IrCu3 (C2/m)

IrCu3 was modelled from CoCu3 (C2/m; itself made from Cu by substitution) by replacing Co by Ir.

VASP relaxed the cell in PBEsol, with PBE PAW potentials (Cu, Ir), a 500 eV cutoff, Gaussian smearing of 0.1 eV. A copy was also relaxed with the machine-learned potential PET-OMat-S.

Computing times, on virtual CPUs of a shared server
Method | k-points | One run
PBEsol (VASP) | 16×16×9 | 4 min on 2 CPUs
r2SCAN (VASP) | 16×16×9 | 7.4 min on 8 CPUs
PET-OMat-S | n/a | under 1 s on 1 CPU
One run is the wall time to compute the 4-atom cell from scratch, at fixed geometry with those k-points, plus any analysis of its bands, orbitals and charges, which differs between methods.

The density of states is a broadened average over interpolated bands, and can be 20% or more from the value at the Fermi level itself. The Fermi velocity is from interpolated bands, which at times puts it 10 to 20% too low.

data_IrCu3
_symmetry_space_group_name_H-M 'C2/m'
_symmetry_Int_Tables_number 12
_cell_length_a 8.613
_cell_length_b 2.605
_cell_length_c 4.445
_cell_angle_alpha 90
_cell_angle_beta 101.6
_cell_angle_gamma 90
loop_
_atom_site_label
_atom_site_fract_x
_atom_site_fract_y
_atom_site_fract_z
Ir1 0 0 0.5
Cu1 0.2485 0 0.2466
Cu2 0 0.5 0

At 0 K, PET-OMat-S finds no imaginary vibration in a supercell of 64 atoms. In PBEsol it is unstable against its elements.

Property | Method and value
Formation energy (eV/atom) | PBEsol gives 0.103, PET-OMat-S gives 0.084
Volume per atom (Å³) | PBEsol gives 12.21, PET-OMat-S gives 12.67
Bulk modulus (GPa) | PET-OMat-S gives 182
Density of states at E_F (states/eV per atom) | PBEsol gives 0.68
Mean Fermi velocity (10⁵ m/s) | PBEsol gives 3.8

It has no band gap in PBEsol, and the states at the Fermi level are mainly Ir d and Cu d. Local-orbital PBE in the program CP2K has no result, as it failed a test of convergence.